Relaxed structures: In2Ga3Al2Sb7

One point defect at a time was put into In2Ga3Al2Sb7: Ga vacancy (site 1 of 3); Ga vacancy (site 3 of 3); Sb vacancy (site 3 of 7). The perfect cell has 28 atoms. Its lattice was held, and the atoms relaxed.

In2Ga3Al2Sb7 (Imm2), relaxed in r2SCAN (our DFT code):
{"group": "Imm2", "cell": {"a": 4.435, "b": 4.438, "c": 43.775}, "sites": [["Al", "2b", 0, 0.5, 0.0037], ["Al", "2b", 0, 0.5, 0.5731], ["Ga", "2b", 0, 0.5, 0.142], ["Ga", "2b", 0, 0.5, 0.7105], ["Ga", "2b", 0, 0.5, 0.8569], ["In", "2b", 0, 0.5, 0.2837], ["In", "2b", 0, 0.5, 0.4302], ["Sb", "2a", 0, 0, 0.1076], ["Sb", "2a", 0, 0, 0.2445], ["Sb", "2a", 0, 0, 0.3911], ["Sb", "2a", 0, 0, 0.5384], ["Sb", "2a", 0, 0, 0.6762], ["Sb", "2a", 0, 0, 0.8229], ["Sb", "2a", 0, 0, 0.9694]]}

In2Ga3Al2Sb7 (Imm2), relaxed in PBEsol (our DFT code):
{"group": "Imm2", "cell": {"a": 4.423, "b": 4.425, "c": 43.472}, "sites": [["Al", "2b", 0, 0.5, 0.0036], ["Al", "2b", 0, 0.5, 0.5731], ["Ga", "2b", 0, 0.5, 0.142], ["Ga", "2b", 0, 0.5, 0.7105], ["Ga", "2b", 0, 0.5, 0.8569], ["In", "2b", 0, 0.5, 0.2837], ["In", "2b", 0, 0.5, 0.4301], ["Sb", "2a", 0, 0, 0.1077], ["Sb", "2a", 0, 0, 0.2446], ["Sb", "2a", 0, 0, 0.391], ["Sb", "2a", 0, 0, 0.5384], ["Sb", "2a", 0, 0, 0.6763], ["Sb", "2a", 0, 0, 0.8228], ["Sb", "2a", 0, 0, 0.9693]]}

In2Ga3Al2Sb7 (Imm2), relaxed in vdW-DF2 (VASP):
{"group": "Imm2", "cell": {"a": 4.624, "b": 4.625, "c": 45.459}, "sites": [["Al", "2b", 0, 0.5, 0.4276], ["Al", "2b", 0, 0.5, 0.9959], ["Ga", "2b", 0, 0.5, 0.1425], ["Ga", "2b", 0, 0.5, 0.2899], ["Ga", "2b", 0, 0.5, 0.859], ["In", "2b", 0, 0.5, 0.5689], ["In", "2b", 0, 0.5, 0.7162], ["Sb", "2a", 0, 0, 0.108], ["Sb", "2a", 0, 0, 0.2555], ["Sb", "2a", 0, 0, 0.3937], ["Sb", "2a", 0, 0, 0.5296], ["Sb", "2a", 0, 0, 0.677], ["Sb", "2a", 0, 0, 0.8245], ["Sb", "2a", 0, 0, 0.9617]]}

In2Ga3Al2Sb7 (Imm2), relaxed in LDA (CP2K):
{"group": "Imm2", "cell": {"a": 4.384, "b": 4.385, "c": 43.123}, "sites": [["Al", "2b", 0, 0.5, 0.0036], ["Al", "2b", 0, 0.5, 0.5731], ["Ga", "2b", 0, 0.5, 0.142], ["Ga", "2b", 0, 0.5, 0.7105], ["Ga", "2b", 0, 0.5, 0.8569], ["In", "2b", 0, 0.5, 0.2837], ["In", "2b", 0, 0.5, 0.4301], ["Sb", "2a", 0, 0, 0.1076], ["Sb", "2a", 0, 0, 0.2446], ["Sb", "2a", 0, 0, 0.3911], ["Sb", "2a", 0, 0, 0.5384], ["Sb", "2a", 0, 0, 0.6763], ["Sb", "2a", 0, 0, 0.8228], ["Sb", "2a", 0, 0, 0.9693]]}

A neutral Ga vacancy (site 1 of 3) in In2Ga3Al2Sb7 (Imm2), 28-atom cell, relaxed in r2SCAN (our DFT code):
27
Lattice="4.4377 -4.4355 0 -4.4377 -4.4355 0 2.2188 2.2177 -21.8874" pbc="T T T"
Al 2.219 -2.218 -21.85
Al -2.219 -2.218 -21.806
Sb 2.218 -4.425 -20.27
Sb 2.22 -0.01 -20.27
Al 0 -4.435 -18.72
Al 0 0 -18.724
Sb -0.003 -2.215 -17.176
Sb 4.44 -2.22 -17.176
Ga -2.219 -2.218 -15.64
Ga 2.219 -2.218 -15.644
Sb 2.209 -4.435 -14.112
Sb 2.229 -0.001 -14.112
Ga 0 -4.435 -12.551
Ga 0 0 -12.599
Sb 0 -2.19 -11.044
Sb 4.438 -2.246 -11.044
In -2.219 -2.218 -9.267
In 2.219 -2.218 -9.267
Sb -2.064 -4.436 -7.477
Sb 2.064 -4.435 -7.477
Ga 0 0 -6.247
Sb 0 -6.471 -5.05
Sb 0 -2.4 -5.05
In -2.219 -2.218 -3.259
In 2.219 -2.218 -3.258
Sb -2.246 -4.435 -1.478
Sb 2.246 -4.436 -1.478

A neutral Ga vacancy (site 1 of 3) in In2Ga3Al2Sb7 (Imm2), 28-atom cell, relaxed in PBEsol (our DFT code):
27
Lattice="4.4248 -4.4227 0 -4.4248 -4.4227 0 2.2124 2.2114 -21.7358" pbc="T T T"
Al -2.212 -2.211 -21.674
Sb 2.21 -4.408 -20.148
Sb 2.215 -0.015 -20.148
Al 0 -4.423 -18.596
Al 0 0 -18.604
Sb -0.004 -2.207 -17.054
Sb 4.429 -2.215 -17.054
Ga -2.212 -2.211 -15.518
Ga 2.212 -2.211 -15.525
Sb 2.197 -4.421 -13.995
Sb 2.228 -0.002 -13.995
Ga 0 0 -12.493
Ga 0 -4.423 -12.424
Sb -0.001 -2.175 -10.932
Sb 4.426 -2.248 -10.932
In -2.212 -2.211 -9.16
In 2.212 -2.211 -9.162
Sb -1.98 -4.424 -7.363
Sb 1.98 -4.422 -7.363
Ga 0 0 -6.22
Sb -0.001 -6.397 -5.078
Sb 0.001 -2.448 -5.078
In -2.212 -2.211 -3.278
In 2.212 -2.211 -3.275
Sb -2.245 -4.421 -1.507
Sb 2.245 -4.424 -1.507
Al 0 -4.423 0.002

A neutral Ga vacancy (site 1 of 3) in In2Ga3Al2Sb7 (Imm2), 28-atom cell, relaxed in vdW-DF2 (VASP):
27
Lattice="4.624 -4.6248 0 -4.624 -4.6248 0 2.312 2.3124 -22.7297" pbc="T T T"
Al 2.312 -2.312 -22.65
Al -2.312 -2.312 -22.615
Sb 2.311 -4.618 -21.047
Sb 2.313 -0.007 -21.047
Al 0 -4.625 -19.47
Al 0 0 -19.474
Sb -0.002 -2.31 -17.904
Sb 4.626 -2.314 -17.904
Ga -2.312 -2.312 -16.291
Ga 2.312 -2.312 -16.296
Sb 2.299 -4.624 -14.701
Sb 2.325 -0.001 -14.701
Ga 0 -4.625 -13.05
Ga 0 0 -13.112
Sb 0 -2.282 -11.491
Sb 4.624 -2.343 -11.491
In -2.312 -2.312 -9.63
In 2.312 -2.312 -9.631
Sb -2.143 -4.625 -7.787
Sb 2.143 -4.624 -7.787
Ga 0 0 -6.473
Sb 0 -6.76 -5.165
Sb 0 -2.49 -5.165
In -2.312 -2.312 -3.317
In 2.312 -2.312 -3.316
Sb -2.335 -4.624 -1.462
Sb 2.335 -4.625 -1.462

A neutral Ga vacancy (site 1 of 3) in In2Ga3Al2Sb7 (Imm2), 28-atom cell, relaxed in LDA (CP2K):
27
Lattice="4.385 -4.384 0 -4.385 -4.384 0 2.1925 2.192 -21.5615" pbc="T T T"
Al -2.193 -2.192 -21.495
Al 2.193 -2.192 -21.548
Sb 2.191 -4.371 -19.98
Sb 2.194 -0.013 -19.98
Al 0 0 -18.451
Al 0 -4.384 -18.444
Sb -0.004 -2.188 -16.919
Sb 4.389 -2.196 -16.919
Ga -2.193 -2.192 -15.397
Ga 2.193 -2.192 -15.405
Sb 2.179 -4.382 -13.889
Sb 2.206 -0.002 -13.889
Ga 0 0 -12.399
Ga 0 -4.384 -12.336
Sb -0.001 -2.158 -10.855
Sb 4.386 -2.226 -10.855
In -2.193 -2.192 -9.102
In 2.193 -2.192 -9.105
Sb -1.976 -4.386 -7.328
Sb 1.976 -4.382 -7.328
Ga 0 0 -6.171
Sb -0.002 -6.36 -5.013
Sb 0.002 -2.408 -5.013
In -2.193 -2.192 -3.236
In 2.193 -2.192 -3.233
Sb -2.223 -4.383 -1.481
Sb 2.223 -4.385 -1.481

A neutral Ga vacancy (site 3 of 3) in In2Ga3Al2Sb7 (Imm2), 28-atom cell, relaxed in r2SCAN (our DFT code):
27
Lattice="4.4377 -4.4355 0 -4.4377 -4.4355 0 2.2188 2.2177 -21.8874" pbc="T T T"
Al -2.219 -2.218 -21.643
Al 2.219 -2.218 -21.646
Sb 2.218 -4.43 -20.102
Sb 2.22 -0.005 -20.102
Al 0 -4.435 -18.535
Al 0 0 -18.537
Sb -0.037 -2.217 -16.999
Sb 4.475 -2.219 -16.999
Ga 2.219 -2.218 -15.595
Sb 2.22 -4.6 -14.366
Sb 2.218 0.165 -14.366
Ga 0 -4.435 -12.843
Ga 0 0 -12.842
Sb 0.043 -2.218 -11.301
Sb 4.394 -2.217 -11.301
In -2.219 -2.218 -9.599
In 2.219 -2.218 -9.511
Sb 2.219 -4.458 -7.806
Sb -2.219 -4.412 -7.806
Ga 0 -4.435 -6.287
Ga 0 0 -6.288
Sb -0.005 -6.653 -4.77
Sb 0.005 -2.217 -4.77
In -2.219 -2.218 -3.032
In 2.219 -2.218 -3.023
Sb -2.219 -4.433 -1.287
Sb 2.219 -4.438 -1.287

A neutral Ga vacancy (site 3 of 3) in In2Ga3Al2Sb7 (Imm2), 28-atom cell, relaxed in PBEsol (our DFT code):
27
Lattice="4.4248 -4.4227 0 -4.4248 -4.4227 0 2.2124 2.2114 -21.7358" pbc="T T T"
Al 2.212 -2.211 -21.48
Al -2.212 -2.211 -21.426
Sb 2.211 -4.393 -19.904
Sb 2.214 -0.03 -19.904
Al 0 -4.423 -18.339
Al 0 0 -18.344
Sb -0.177 -2.209 -16.781
Sb 4.602 -2.213 -16.781
Ga 2.212 -2.211 -15.569
Sb 2.214 -4.62 -14.357
Sb 2.211 0.197 -14.357
Ga 0 -4.423 -12.814
Ga 0 0 -12.811
Sb 0.056 -2.212 -11.275
Sb 4.368 -2.21 -11.275
In -2.212 -2.211 -9.583
In 2.212 -2.211 -9.462
Sb 2.214 -4.456 -7.775
Sb -2.214 -4.389 -7.775
Ga 0 -4.423 -6.257
Ga 0 0 -6.25
Sb -0.009 -6.631 -4.733
Sb 0.009 -2.214 -4.733
In -2.212 -2.211 -3.002
In 2.212 -2.211 -2.983
Sb -2.226 -4.417 -1.252
Sb 2.226 -4.428 -1.252

A neutral Ga vacancy (site 3 of 3) in In2Ga3Al2Sb7 (Imm2), 28-atom cell, relaxed in vdW-DF2 (VASP):
27
Lattice="4.624 -4.6248 0 -4.624 -4.6248 0 2.312 2.3124 -22.7297" pbc="T T T"
Al 2.312 -2.312 -22.461
Al -2.312 -2.312 -22.444
Sb 2.311 -4.612 -20.886
Sb 2.313 -0.013 -20.886
Al 0 -4.625 -19.285
Al 0 0 -19.287
Sb -0.083 -2.312 -17.724
Sb 4.707 -2.313 -17.724
Ga 2.312 -2.312 -16.283
Sb 2.312 -4.789 -14.954
Sb 2.312 0.164 -14.954
Ga 0 -4.625 -13.359
Ga 0 0 -13.359
Sb 0.049 -2.313 -11.729
Sb 4.575 -2.312 -11.729
In -2.312 -2.312 -9.972
In 2.312 -2.312 -9.864
Sb 2.313 -4.654 -8.097
Sb -2.313 -4.596 -8.097
Ga 0 -4.625 -6.503
Ga 0 0 -6.5
Sb -0.008 -6.936 -4.908
Sb 0.008 -2.313 -4.908
In -2.312 -2.312 -3.105
In 2.312 -2.312 -3.087
Sb -2.315 -4.62 -1.286
Sb 2.315 -4.63 -1.286

A neutral Ga vacancy (site 3 of 3) in In2Ga3Al2Sb7 (Imm2), 28-atom cell, relaxed in LDA (CP2K):
27
Lattice="4.385 -4.384 0 -4.385 -4.384 0 2.1925 2.192 -21.5615" pbc="T T T"
Al -2.193 -2.192 -21.271
Al 2.193 -2.192 -21.315
Sb 2.191 -4.359 -19.762
Sb 2.194 -0.025 -19.762
Al 0 -4.384 -18.212
Al 0 0 -18.214
Sb -0.155 -2.191 -16.672
Sb 4.541 -2.193 -16.672
Ga 2.193 -2.192 -15.436
Sb 2.193 -4.569 -14.217
Sb 2.192 0.185 -14.217
Ga 0 -4.384 -12.691
Ga 0 0 -12.689
Sb 0.051 -2.192 -11.168
Sb 4.334 -2.192 -11.168
In -2.193 -2.192 -9.488
In 2.193 -2.192 -9.383
Sb -2.194 -4.355 -7.707
Sb 2.194 -4.413 -7.707
Ga 0 -4.384 -6.202
Ga 0 0 -6.198
Sb -0.008 -6.574 -4.696
Sb 0.008 -2.194 -4.696
In -2.193 -2.192 -2.982
In 2.193 -2.192 -2.964
Sb -2.203 -4.379 -1.25
Sb 2.203 -4.389 -1.25

A neutral Sb vacancy (site 3 of 7) in In2Ga3Al2Sb7 (Imm2), 28-atom cell, relaxed in r2SCAN (our DFT code):
27
Lattice="4.4377 -4.4355 0 -4.4377 -4.4355 0 2.2188 2.2177 -21.8874" pbc="T T T"
Al -2.15 -2.218 -21.794
Al 2.283 -2.223 -21.832
Sb 2.214 -0.011 -20.255
Sb 2.212 -4.429 -20.246
Al -0.036 -4.437 -18.681
Al 4.414 -4.438 -18.686
Sb -0.111 -2.216 -17.129
Sb 4.331 -2.223 -17.13
Ga 2.084 -6.63 -15.574
Ga 2.084 -2.245 -15.578
Sb 2.039 -0.002 -14.078
Sb 2.011 -4.436 -13.992
Ga 4.282 -4.437 -12.524
Ga -0.286 -4.436 -12.442
Sb 4.067 -2.274 -10.948
Sb -0.371 -2.163 -10.948
In 1.805 -6.399 -9.143
In 1.805 -2.477 -9.144
Sb -2.016 -4.438 -7.838
Ga 0.654 -4.439 -7.216
Ga 0.766 -0.002 -5.83
Sb 0.216 -6.442 -5.043
Sb 0.216 -2.434 -5.044
In -2.028 -2.225 -3.243
In 2.408 -2.216 -3.243
Sb -2.15 -4.438 -1.472
Sb 2.335 -4.439 -1.475

A neutral Sb vacancy (site 3 of 7) in In2Ga3Al2Sb7 (Imm2), 28-atom cell, relaxed in PBEsol (our DFT code):
27
Lattice="4.4248 -4.4227 0 -4.4248 -4.4227 0 2.2124 2.2114 -21.7358" pbc="T T T"
Al -2.145 -2.21 -21.655
Al 2.279 -2.218 -21.703
Sb 2.204 -4.414 -20.112
Sb 2.206 -0.014 -20.126
Al -0.037 -4.424 -18.552
Al 4.403 -4.426 -18.558
Sb -0.111 -2.209 -17.001
Sb 4.319 -2.217 -17.003
Ga 2.081 -6.604 -15.452
Ga 2.081 -2.244 -15.456
Sb 2.043 -0.002 -13.97
Sb 2.011 -4.423 -13.864
Ga 4.286 -4.424 -12.415
Ga -0.281 -4.423 -12.328
Sb 4.05 -2.268 -10.844
Sb -0.372 -2.156 -10.843
In 1.801 -6.365 -9.054
In 1.802 -2.489 -9.051
Sb -1.979 -4.426 -7.789
Ga 0.68 -4.426 -7.176
Ga 0.779 -0.002 -5.785
Sb 0.189 -6.402 -5.043
Sb 0.189 -2.447 -5.045
In -2.049 -2.224 -3.251
In 2.373 -2.206 -3.252
Sb -2.149 -4.426 -1.485
Sb 2.331 -4.426 -1.495

A neutral Sb vacancy (site 3 of 7) in In2Ga3Al2Sb7 (Imm2), 28-atom cell, relaxed in LDA (CP2K):
27
Lattice="4.385 -4.384 0 -4.385 -4.384 0 2.1925 2.192 -21.5615" pbc="T T T"
Al -2.128 -2.19 -21.482
Al 2.254 -2.197 -21.526
Sb 2.184 -4.376 -19.951
Sb 2.186 -0.011 -19.963
Al -0.038 -4.385 -18.403
Al 4.362 -4.386 -18.408
Sb -0.109 -2.19 -16.867
Sb 4.281 -2.198 -16.869
Ga 2.062 -6.549 -15.329
Ga 2.063 -2.223 -15.333
Sb 2.022 -0.003 -13.858
Sb 1.992 -4.385 -13.756
Ga 4.246 -4.386 -12.317
Ga -0.283 -4.385 -12.231
Sb 4.025 -2.25 -10.756
Sb -0.359 -2.137 -10.756
In 1.795 -6.292 -8.98
In 1.795 -2.482 -8.979
Sb -1.973 -4.387 -7.739
Ga 0.665 -4.389 -7.112
Ga 0.763 -0.004 -5.753
Sb 0.19 -6.355 -4.996
Sb 0.19 -2.421 -4.998
In -2.027 -2.201 -3.222
In 2.355 -2.186 -3.222
Sb -2.131 -4.386 -1.471
Sb 2.306 -4.386 -1.478
